Relaxed structures: MgCd3Se2Te2

In MgCd3Se2Te2, one Cd atom in 12 (site 1 of 2) was replaced by Al, Sb or Au. All runs used one cell of 32 atoms, in which the atoms and the lattice relaxed.

Al substituting for Cd (site 1 of 2) in MgCd3Se2Te2 (Cmm2), 1 in 12, relaxed in r2SCAN:
32
Lattice="-0.0054 -8.9535 6.283 0.0054 8.9535 6.283 -8.9187 -0.0054 6.283" pbc="T T T"
Se -2.239 0.004 1.615
Te -0.026 -6.67 4.699
Te -0.001 -2.315 4.661
Te -4.461 -2.165 4.661
Te -4.436 2.19 4.699
Cd -2.235 -6.713 6.443
Cd -6.68 -2.26 6.386
Cd -2.231 -2.24 6.402
Cd -6.688 2.234 6.411
Cd -2.227 2.233 6.443
Cd -2.226 6.714 6.406
Se -2.164 -4.478 7.901
Se -6.659 -0.021 7.875
Se -2.298 -0.002 7.901
Se -2.218 4.47 7.898
Mg -0.005 4.431 9.222
Cd -4.433 -4.504 9.32
Cd -8.891 -0.017 9.346
Mg -4.497 -0.001 9.278
Cd -0.029 0.025 9.32
Cd -4.484 4.486 9.346
Te -4.468 -2.212 10.957
Te -4.582 2.205 11.091
Te -8.793 2.263 11.091
Cd -6.7 -2.225 12.669
Al -6.688 2.234 12.703
Se -6.669 0.187 14.047
Se -6.706 4.281 14.047
Se -6.722 -4.464 14.158
Mg -4.452 0.043 15.505
Mg -8.884 -4.484 15.561
Te -8.913 -2.273 17.24

Al substituting for Cd (site 1 of 2) in MgCd3Se2Te2 (Cmm2), 1 in 12, relaxed in PBEsol:
32
Lattice="0.0041 -8.8637 6.2409 -0.0041 8.8637 6.2409 -8.8604 0.0041 6.2409" pbc="T T T"
Se -2.202 0.003 1.6
Te -0.001 -2.29 4.644
Te -4.427 -2.139 4.644
Te -0.018 -6.594 4.679
Te -4.41 2.164 4.679
Cd -6.639 -2.229 6.333
Cd -2.217 -6.646 6.395
Cd -2.214 -2.215 6.359
Cd -6.646 2.219 6.364
Cd -2.211 2.216 6.395
Cd -2.218 6.649 6.36
Se -2.172 -4.43 7.842
Se -6.638 -0.016 7.815
Se -2.256 0.001 7.842
Se -2.23 4.431 7.841
Mg -0.01 4.394 9.145
Mg -4.466 0.003 9.193
Cd -4.402 -4.46 9.278
Cd -8.831 -0.006 9.302
Cd -0.026 0.03 9.278
Cd -4.461 4.444 9.302
Te -4.432 -2.182 10.889
Te -4.544 2.183 11.013
Te -8.749 2.255 11.013
Cd -6.65 -2.196 12.573
Al -6.646 2.219 12.619
Se -6.647 0.168 13.96
Se -6.645 4.27 13.96
Se -6.65 -4.41 14.055
Mg -8.823 -4.429 15.434
Mg -4.422 0.04 15.386
Te -8.856 -2.243 17.13

Al substituting for Cd (site 1 of 2) in MgCd3Se2Te2 (Cmm2), 1 in 12, relaxed in r2SCAN+D3(BJ):
32
Lattice="-0.005 -8.9049 6.2406 0.005 8.9049 6.2406 -8.8665 -0.005 6.2406" pbc="T T T"
Se -2.226 0.004 1.604
Te -4.437 -2.15 4.629
Te -0.026 -6.631 4.663
Te -4.41 2.176 4.663
Cd -2.221 -6.676 6.4
Cd -6.64 -2.249 6.352
Cd -2.218 -2.227 6.358
Cd -6.649 2.222 6.367
Cd -2.215 2.221 6.4
Cd -2.213 6.677 6.362
Se -2.153 -4.452 7.848
Se -6.621 -0.019 7.823
Se -2.283 -0.003 7.848
Se -2.204 4.446 7.844
Mg -4.469 0.002 9.214
Mg -0.002 4.41 9.156
Cd -4.41 -4.476 9.258
Cd -8.841 -0.015 9.285
Cd -0.025 0.021 9.258
Cd -4.456 4.46 9.285
Te -8.865 -2.31 10.869
Te -4.445 -2.195 10.883
Te -4.553 2.191 11.013
Te -8.745 2.254 11.013
Cd -6.662 -2.211 12.593
Al -6.649 2.222 12.617
Se -6.631 0.184 13.954
Se -6.666 4.261 13.954
Se -6.682 -4.441 14.064
Mg -4.429 0.04 15.396
Mg -8.833 -4.462 15.454
Te -8.858 -2.265 17.124

Sb substituting for Cd (site 1 of 2) in MgCd3Se2Te2 (Cmm2), 1 in 12, spin-polarized, relaxed in r2SCAN:
32
Lattice="0.0034 -9.0858 6.2907 -0.0034 9.0858 6.2907 -8.8654 0.0033 6.2907" pbc="T T T"
Te -0.051 -2.288 4.667
Cd -2.264 -6.814 6.332
Cd -6.644 -2.082 6.293
Cd -6.65 2.274 6.325
Cd -2.167 2.272 6.332
Cd -2.216 -2.271 6.461
Cd -2.219 6.815 6.462
Se -6.621 0.08 7.845
Se -6.679 4.468 7.845
Se -2.202 -9.056 7.852
Se -2.159 -4.572 7.852
Se -2.272 0.031 7.852
Se -2.229 4.515 7.852
Se -6.673 -4.148 7.997
Mg -4.452 0.045 9.258
Mg -0.054 4.597 9.252
Cd -4.368 -4.481 9.368
Cd -0.063 -0.06 9.368
Cd -8.84 0.041 9.358
Cd -4.46 4.507 9.358
Te -4.412 -6.858 10.891
Te -0.019 2.317 10.891
Te -0.043 -2.367 10.969
Te -4.388 -2.174 10.969
Te -4.581 2.228 11.016
Te -8.719 2.32 11.016
Te -4.383 6.833 10.958
Cd -6.652 -2.456 12.583
Sb -6.65 2.274 13.354
Se -6.623 -0.39 14.287
Mg -8.844 -4.583 15.549
Mg -4.381 -0.052 15.543

Sb substituting for Cd (site 1 of 2) in MgCd3Se2Te2 (Cmm2), 1 in 12, spin-polarized, relaxed in PBEsol:
32
Lattice="-0.0168 -9.0314 6.2134 0.0168 9.0314 6.2134 -8.8019 -0.0164 6.2134" pbc="T T T"
Te -0.065 -2.3 4.593
Te -4.344 -2.224 4.593
Te -0.032 6.68 4.637
Cd -6.587 -2.05 6.2
Cd -6.597 2.246 6.233
Cd -2.243 -6.769 6.261
Cd -2.166 2.246 6.261
Cd -2.205 -2.262 6.382
Cd -2.188 6.769 6.403
Se -6.588 0.08 7.749
Se -6.607 4.411 7.749
Se -2.179 -8.996 7.751
Se -2.149 -4.546 7.756
Se -2.26 0.023 7.756
Se -2.23 4.472 7.751
Se -6.594 -4.116 7.862
Mg -0.024 4.548 9.09
Mg -4.432 0.049 9.165
Cd -4.339 -4.45 9.253
Cd -0.07 -0.074 9.253
Cd -8.77 0.011 9.265
Cd -4.424 4.48 9.265
Te -4.397 -6.816 10.743
Te -0.012 2.292 10.743
Te -4.36 -2.172 10.85
Te -4.563 2.23 10.936
Te -8.632 2.261 10.936
Cd -6.624 -2.49 12.413
Sb -6.597 2.246 13.211
Se -6.617 -0.424 14.075
Mg -4.368 -0.04 15.303
Mg -8.779 -4.589 15.378

Sb substituting for Cd (site 1 of 2) in MgCd3Se2Te2 (Cmm2), 1 in 12, spin-polarized, relaxed in r2SCAN+D3(BJ):
32
Lattice="0.003 -9.0508 6.2323 -0.003 9.0508 6.2323 -8.8105 0.0029 6.2323" pbc="T T T"
Te -0.062 -2.292 4.614
Te -4.341 -2.232 4.614
Cd -6.6 -2.045 6.215
Cd -2.241 -6.786 6.268
Cd -6.609 2.265 6.26
Cd -2.163 2.262 6.268
Cd -2.202 -2.262 6.418
Cd -2.205 6.789 6.421
Se -2.176 -9.012 7.781
Se -2.135 -4.561 7.782
Se -2.269 0.037 7.782
Se -6.58 0.09 7.776
Se -6.638 4.44 7.776
Se -2.228 4.488 7.781
Se -6.628 -4.105 7.899
Mg -0.048 4.577 9.142
Mg -4.431 0.054 9.187
Cd -4.347 -4.459 9.268
Cd -0.057 -0.065 9.268
Cd -8.778 0.045 9.291
Cd -4.439 4.485 9.291
Te -4.389 -6.833 10.77
Te -0.015 2.309 10.77
Te -0.051 -2.359 10.864
Te -4.353 -2.165 10.864
Te -4.576 2.219 10.947
Te -8.642 2.311 10.947
Cd -6.614 -2.476 12.448
Sb -6.609 2.265 13.28
Se -6.586 -0.416 14.131
Mg -8.784 -4.575 15.419
Mg -4.359 -0.05 15.374

Au substituting for Cd (site 1 of 2) in MgCd3Se2Te2 (Cmm2), 1 in 12, relaxed in r2SCAN:
32
Lattice="0.0543 -8.9249 6.3406 -0.0543 8.9249 6.3406 -8.8041 0.0542 6.3406" pbc="T T T"
Se -2.211 0.009 1.623
Te -4.369 2.209 4.74
Cd -6.617 2.272 6.445
Cd -2.242 -6.698 6.468
Cd -6.608 -2.244 6.481
Cd -2.187 -2.218 6.465
Cd -2.133 2.262 6.468
Cd -2.242 6.707 6.457
Se -2.18 -4.462 7.945
Se -6.572 0.033 7.921
Se -2.195 0.026 7.945
Se -2.218 4.48 7.964
Mg 0.02 -4.444 9.314
Mg -4.394 0.008 9.314
Cd -4.433 -4.449 9.422
Mg -0.041 4.479 9.366
Cd -8.768 0.08 9.454
Cd -4.465 4.464 9.454
Te 0.013 -2.275 11.054
Te -8.78 -2.202 11.084
Te -4.388 -2.16 11.054
Te -4.53 2.167 11.078
Te -0.06 2.281 11.081
Te -8.703 2.377 11.078
Te -4.453 6.746 11.084
Cd -6.571 -2.137 12.822
Au -6.617 2.272 12.807
Se -6.608 -4.414 14.261
Se -6.528 0.085 14.285
Se -6.705 4.459 14.285
Mg -4.388 0.011 15.706
Cd -8.746 0.068 15.763

Au substituting for Cd (site 1 of 2) in MgCd3Se2Te2 (Cmm2), 1 in 12, relaxed in PBEsol:
32
Lattice="0.0023 -8.8218 6.2595 -0.0023 8.8218 6.2595 -8.8053 0.0023 6.2595" pbc="T T T"
Se -2.203 0.009 1.587
Te -0.022 -6.57 4.68
Te -4.407 -2.157 4.675
Te -4.379 2.16 4.68
Cd -2.26 -6.616 6.352
Cd -6.601 -2.235 6.388
Cd -2.201 -2.205 6.37
Cd -6.605 2.207 6.361
Cd -2.141 2.207 6.352
Cd -2.203 6.617 6.375
Se -2.208 -4.418 7.845
Se -6.602 0 7.835
Se -2.194 0.009 7.845
Se -6.607 4.414 7.835
Se -2.201 4.403 7.846
Mg -4.404 0.02 9.196
Cd -4.426 -4.401 9.323
Cd -8.798 0.029 9.341
Cd -4.411 4.385 9.341
Te -8.8 -2.25 10.935
Te -4.406 -2.137 10.941
Te -8.803 6.552 10.941
Te -4.514 2.147 10.979
Te -8.695 2.267 10.979
Cd -6.606 -2.173 12.647
Au -6.605 2.207 12.688
Se -6.6 0.04 14.089
Se -6.609 4.375 14.089
Mg -4.413 0.008 15.45
Mg -8.796 4.406 15.45
Mg -8.803 -4.428 15.456
Cd -8.78 -0.007 15.582

Au substituting for Cd (site 1 of 2) in MgCd3Se2Te2 (Cmm2), 1 in 12, relaxed in r2SCAN+D3(BJ):
32
Lattice="0.0604 -8.8668 6.3046 -0.0604 8.8668 6.3046 -8.7562 0.0602 6.3046" pbc="T T T"
Se -2.197 0.01 1.617
Te -4.344 2.193 4.716
Cd -2.233 -6.656 6.43
Cd -6.574 -2.228 6.445
Cd -2.174 -2.202 6.431
Cd -6.582 2.262 6.406
Cd -2.115 2.253 6.43
Cd -2.234 6.665 6.421
Se -2.17 -4.434 7.899
Se -6.537 0.036 7.873
Se -2.177 0.03 7.899
Se -2.212 4.454 7.921
Mg 0.02 -4.412 9.25
Mg -4.368 0.009 9.25
Mg -0.05 4.453 9.316
Cd -4.408 -4.421 9.371
Cd -8.718 0.092 9.402
Cd -4.446 4.432 9.402
Te 0.013 -2.263 10.988
Te -8.73 -2.179 11.023
Te -4.361 -2.14 10.988
Te -4.51 2.145 11.011
Te -0.065 2.271 11.02
Te -8.654 2.379 11.011
Te -4.435 6.703 11.023
Cd -6.53 -2.115 12.749
Au -6.582 2.262 12.742
Se -6.567 -4.379 14.178
Se -6.487 0.091 14.209
Se -6.677 4.432 14.209
Mg -4.358 0.01 15.621
Cd -8.696 0.078 15.676
